Relaxed structures: Pt3Se4Te2

One point defect at a time was put into a sheet of Pt3Se4Te2: Se vacancy (site 1 of 4); Pt vacancy (next to 3 Se and 3 Te); Te vacancy (site 2 of 2). The perfect cell has 27 atoms. Its lattice was held, and the atoms relaxed.

A sheet of Pt3Se4Te2, relaxed in r2SCAN:
27
Lattice="8.6042 7.4624 0 -10.7627 3.726 0 0 0 15.7869" pbc="T T F"
Se -8.603 4.143 6.46
Se 1.441 4.146 6.46
Se 0.721 7.876 6.46
Se -1.438 1.657 6.578
Se -5.029 2.898 6.587
Se -2.158 5.386 6.578
Se -5.749 6.628 6.587
Se 4.295 6.631 6.587
Se -2.878 9.116 6.578
Pt 2.832 2.48 7.818
Pt -10.729 3.733 7.826
Pt -0.686 3.736 7.826
Pt 2.112 6.21 7.818
Pt -1.405 7.466 7.826
Pt 1.392 9.939 7.818
Pt -3.586 1.242 7.904
Pt -4.306 4.972 7.904
Pt 5.737 4.975 7.904
Se 0.724 2.074 9.08
Se 0.004 5.803 9.08
Se -0.715 9.533 9.08
Te -2.818 3.325 9.326
Te -6.518 4.545 9.294
Te 3.525 4.548 9.294
Te -3.538 7.054 9.326
Te 6.505 7.058 9.326
Te 2.805 8.278 9.294

A sheet of Pt3Se4Te2, relaxed in PBEsol:
27
Lattice="8.5891 7.4469 0 -10.7429 3.7172 0 0 0 15.7869" pbc="T T F"
Se -8.587 4.133 6.485
Se 1.438 4.137 6.485
Se 0.72 7.859 6.485
Se -1.436 1.653 6.601
Se -5.02 2.891 6.609
Se -2.154 5.374 6.601
Se -5.738 6.613 6.609
Se 4.287 6.617 6.609
Se -2.872 9.096 6.601
Pt 2.826 2.475 7.816
Pt -10.708 3.724 7.825
Pt -0.683 3.728 7.825
Pt 2.108 6.196 7.816
Pt -1.401 7.449 7.825
Pt 1.39 9.918 7.816
Pt -3.58 1.239 7.898
Pt -4.298 4.961 7.898
Pt 5.727 4.965 7.898
Se 0.722 2.069 9.059
Se 0.004 5.791 9.059
Se -0.714 9.512 9.059
Te -2.814 3.317 9.306
Te -6.503 4.535 9.275
Te 3.522 4.539 9.275
Te -3.532 7.038 9.306
Te 6.493 7.043 9.306
Te 2.804 8.261 9.275

A neutral Se vacancy (site 1 of 4) in a sheet of Pt3Se4Te2, 27-atom cell, relaxed in r2SCAN:
26
Lattice="8.6042 7.4624 0 -10.7627 3.726 0 0 0 15.7869" pbc="T T F"
Se -8.603 4.143 6.406
Se 1.408 4.151 6.474
Se 0.693 7.859 6.474
Se -1.432 1.685 6.595
Se -5.009 2.922 6.598
Se -5.721 6.613 6.598
Se 4.298 6.632 6.579
Se -2.861 9.092 6.595
Pt 2.831 2.473 7.792
Pt -10.719 3.734 7.809
Pt 2.107 6.209 7.814
Pt 1.389 9.946 7.792
Pt -3.581 1.249 7.903
Pt -0.66 3.724 7.87
Pt -1.386 7.486 7.87
Pt -5.018 8.697 7.903
Pt -4.354 4.963 7.952
Se 0.789 1.995 9.095
Se -0.024 5.798 9.057
Se -0.684 9.63 9.095
Te -2.815 3.353 9.311
Te -6.63 4.523 9.311
Te 3.526 4.544 9.278
Te -3.524 7.029 9.311
Te 6.51 7.058 9.316
Te 2.805 8.283 9.278

A neutral Se vacancy (site 1 of 4) in a sheet of Pt3Se4Te2, 27-atom cell, relaxed in PBEsol:
26
Lattice="8.5891 7.4469 0 -10.7429 3.7172 0 0 0 15.7869" pbc="T T F"
Se -8.588 4.133 6.416
Se 1.4 4.146 6.502
Se 0.688 7.836 6.502
Se -1.43 1.69 6.624
Se -4.995 2.92 6.624
Se -5.704 6.595 6.624
Se 4.292 6.618 6.604
Se -2.853 9.064 6.624
Pt 2.824 2.468 7.777
Pt -10.698 3.726 7.799
Pt 2.104 6.196 7.815
Pt 1.386 9.924 7.777
Pt -3.574 1.247 7.899
Pt -0.658 3.719 7.878
Pt -1.381 7.467 7.878
Pt -5.007 8.677 7.899
Pt -4.347 4.951 7.955
Se -0.021 5.786 9.047
Se 0.794 1.985 9.068
Se -0.679 9.617 9.068
Te -2.811 3.346 9.3
Te -6.636 4.51 9.291
Te 3.523 4.53 9.256
Te -3.518 7.013 9.3
Te 6.502 7.044 9.294
Te 2.801 8.27 9.256

A neutral Pt vacancy (next to 3 Se and 3 Te) in a sheet of Pt3Se4Te2, 27-atom cell, relaxed in r2SCAN:
26
Lattice="8.6042 7.4624 0 -10.7627 3.726 0 0 0 15.7869" pbc="T T F"
Se -8.712 4.129 6.449
Se -5.174 2.778 6.49
Se 1.284 4.187 6.549
Se -5.931 6.699 6.49
Se 0.588 7.793 6.549
Se -1.519 1.67 6.659
Se -2.204 5.384 6.742
Se 4.184 6.617 6.654
Se -2.95 9.087 6.659
Pt 2.731 2.442 7.743
Pt 1.282 9.952 7.743
Pt 2.012 6.198 7.92
Pt 8.555 7.46 7.875
Pt -0.769 3.721 7.968
Pt 5.643 4.965 7.951
Pt -1.49 7.461 7.968
Pt 4.924 8.693 7.951
Te -4.759 4.891 8.131
Se 0.731 2.025 9.119
Se -0.729 9.594 9.119
Se -0.071 5.796 9.235
Te 3.442 4.452 9.331
Te 2.69 8.35 9.331
Te 6.396 7.043 9.366
Te -2.786 3.159 9.575
Te -3.572 7.233 9.575

A neutral Pt vacancy (next to 3 Se and 3 Te) in a sheet of Pt3Se4Te2, 27-atom cell, relaxed in PBEsol:
26
Lattice="8.5891 7.4469 0 -10.7429 3.7172 0 0 0 15.7869" pbc="T T F"
Se -5.162 2.762 6.498
Se -8.7 4.118 6.463
Se -5.92 6.693 6.498
Se 1.284 4.176 6.581
Se 0.589 7.779 6.581
Se -1.514 1.668 6.682
Se 4.172 6.602 6.672
Se -2.941 9.066 6.682
Se -2.211 5.37 6.78
Pt 2.735 2.427 7.737
Pt 1.285 9.942 7.737
Pt 5.632 4.951 7.936
Pt 2.009 6.184 7.923
Pt 8.54 7.444 7.874
Pt 4.913 8.677 7.936
Pt -0.767 3.713 7.973
Pt -1.487 7.446 7.973
Te -4.749 4.881 8.132
Se 0.733 2.021 9.097
Se -0.724 9.574 9.097
Se -0.071 5.783 9.22
Te 3.44 4.436 9.306
Te 6.382 7.028 9.344
Te 2.687 8.339 9.306
Te -2.782 3.142 9.558
Te -3.57 7.226 9.558

A neutral Te vacancy (site 2 of 2) in a sheet of Pt3Se4Te2, 27-atom cell, relaxed in r2SCAN:
26
Lattice="8.6042 7.4624 0 -10.7627 3.726 0 0 0 15.7869" pbc="T T F"
Se -8.595 4.144 6.419
Se 1.442 4.16 6.539
Se 0.727 7.863 6.539
Se -1.432 1.677 6.581
Se -5.048 2.921 6.552
Se -2.117 5.394 6.633
Se -5.758 6.6 6.552
Se 4.271 6.626 6.596
Se -2.864 9.099 6.581
Pt -7.2 2.547 7.751
Pt -10.724 3.733 7.805
Pt -4.356 4.962 7.832
Pt -7.894 6.146 7.751
Pt -3.598 1.254 7.878
Pt -0.679 3.74 7.871
Pt 2.113 6.21 7.876
Pt -1.398 7.464 7.871
Pt -5.032 8.686 7.878
Se 0.782 2.036 9.07
Se -0.675 9.589 9.07
Se 0.006 5.804 9.163
Te -2.889 3.342 9.308
Te 3.55 4.459 9.281
Te -3.597 7.012 9.308
Te 6.496 7.056 9.3
Te 2.796 8.37 9.281

A neutral Te vacancy (site 2 of 2) in a sheet of Pt3Se4Te2, 27-atom cell, relaxed in PBEsol:
26
Lattice="8.5891 7.4469 0 -10.7429 3.7172 0 0 0 15.7869" pbc="T T F"
Se -8.586 4.133 6.433
Se -1.428 1.675 6.606
Se -5.036 2.91 6.564
Se 1.438 4.154 6.574
Se -5.746 6.589 6.564
Se 4.261 6.612 6.618
Se 0.726 7.843 6.574
Se -2.856 9.078 6.606
Se -2.113 5.382 6.668
Pt -7.185 2.551 7.744
Pt -7.874 6.123 7.744
Pt -10.704 3.725 7.802
Pt -4.358 4.949 7.818
Pt -3.591 1.251 7.867
Pt -0.676 3.732 7.878
Pt 2.11 6.197 7.883
Pt -1.393 7.449 7.878
Pt -5.022 8.667 7.867
Se 0.788 2.03 9.046
Se -0.668 9.572 9.046
Se 0.006 5.791 9.152
Te -2.891 3.337 9.283
Te 3.548 4.442 9.257
Te -3.596 6.991 9.283
Te 6.483 7.041 9.277
Te 2.792 8.36 9.257
